Relaxed structures: Mg2CdZn2O5

A uniaxial stress strained Mg2CdZn2O5 along [11-20]. Positive strain is tensile. Indices refer to the conventional cell of the ordered crystal (R3m). The atoms and the rest of the lattice relaxed, so that the only stress is the imposed one.

Mg2CdZn2O5 (R3m), relaxed in PBE (VASP):
{"group": "R3m", "cell": {"a": 3.323, "c": 41.251}, "sites": [["Cd", "3a", 0, 0, 0.6014], ["Mg", "3a", 0, 0, 0.1954], ["Mg", "3a", 0, 0, 0.4011], ["O", "3a", 0, 0, 0.0531], ["O", "3a", 0, 0, 0.2431], ["O", "3a", 0, 0, 0.4492], ["O", "3a", 0, 0, 0.6555], ["O", "3a", 0, 0, 0.8473], ["Zn", "3a", 0, 0, 0.0048], ["Zn", "3a", 0, 0, 0.7991]]}

Mg2CdZn2O5 (R3m), -2% uniaxial strain along [11-20], relaxed in PBE (VASP):
{"group": "Cm", "cell": {"a": 5.812, "b": 3.257, "c": 13.968, "beta": 98.97}, "sites": [["Cd", "2a", 0.4016, 0, 0.1954], ["Mg", "2a", 0.0991, 0.5, 0.7963], ["Mg", "2a", 0.3058, 0.5, 0.4137], ["O", "2a", 0.0497, 0.5, 0.6527], ["O", "2a", 0.152, 0, 0.4584], ["O", "2a", 0.2576, 0.5, 0.2711], ["O", "2a", 0.3423, 0, 0.0337], ["O", "2a", 0.4452, 0.5, 0.8409], ["Zn", "2a", 0.2017, 0, 0.6025], ["Zn", "2a", 0.495, 0.5, 0.9853]]}

Mg2CdZn2O5 (R3m), -1% uniaxial strain along [11-20], relaxed in PBE (VASP):
{"group": "Cm", "cell": {"a": 5.784, "b": 3.29, "c": 13.926, "beta": 98.46}, "sites": [["Cd", "2a", 0.0997, 0.5, 0.8044], ["Mg", "2a", 0.1946, 0, 0.5862], ["Mg", "2a", 0.4011, 0, 0.2035], ["O", "2a", 0.0541, 0, 0.1592], ["O", "2a", 0.1568, 0.5, 0.9665], ["O", "2a", 0.2426, 0, 0.7291], ["O", "2a", 0.3476, 0.5, 0.5418], ["O", "2a", 0.4497, 0, 0.3475], ["Zn", "2a", 0.0051, 0, 0.0145], ["Zn", "2a", 0.2986, 0.5, 0.3974]]}

Mg2CdZn2O5 (R3m), +1% uniaxial strain along [11-20], relaxed in PBE (VASP):
{"group": "Cm", "cell": {"a": 5.727, "b": 3.356, "c": 13.839, "beta": 97.37}, "sites": [["Cd", "2a", 0.3974, 0, 0.1961], ["Mg", "2a", 0.0985, 0.5, 0.7967], ["Mg", "2a", 0.3043, 0.5, 0.414], ["O", "2a", 0.0514, 0.5, 0.6521], ["O", "2a", 0.1533, 0, 0.4579], ["O", "2a", 0.2568, 0.5, 0.2705], ["O", "2a", 0.3451, 0, 0.0332], ["O", "2a", 0.4475, 0.5, 0.8405], ["Zn", "2a", 0.2008, 0, 0.6029], ["Zn", "2a", 0.4949, 0.5, 0.9859]]}

Mg2CdZn2O5 (R3m), +2% uniaxial strain along [11-20], relaxed in PBE (VASP):
{"group": "Cm", "cell": {"a": 5.697, "b": 3.39, "c": 13.794, "beta": 96.78}, "sites": [["Cd", "2a", 0.104, 0.5, 0.8037], ["Mg", "2a", 0.1963, 0, 0.5858], ["Mg", "2a", 0.4017, 0, 0.2031], ["O", "2a", 0.0518, 0, 0.1596], ["O", "2a", 0.1537, 0.5, 0.9669], ["O", "2a", 0.2434, 0, 0.7297], ["O", "2a", 0.3464, 0.5, 0.5423], ["O", "2a", 0.4483, 0, 0.3481], ["Zn", "2a", 0.0047, 0, 0.0139], ["Zn", "2a", 0.2997, 0.5, 0.3969]]}

Mg2CdZn2O5 (R3m), +2% uniaxial strain along [11-20], other dimensions held, relaxed in PBE (VASP):
{"group": "Cm", "cell": {"a": 5.756, "b": 3.39, "c": 13.884, "beta": 97.94}, "sites": [["Cd", "2a", 0.1063, 0.5, 0.8034], ["Mg", "2a", 0.1981, 0, 0.586], ["Mg", "2a", 0.4008, 0, 0.2031], ["O", "2a", 0.0507, 0, 0.1595], ["O", "2a", 0.1513, 0.5, 0.9668], ["O", "2a", 0.2446, 0, 0.73], ["O", "2a", 0.3479, 0.5, 0.5423], ["O", "2a", 0.4478, 0, 0.3481], ["Zn", "2a", 0.0028, 0, 0.0138], ["Zn", "2a", 0.2997, 0.5, 0.397]]}
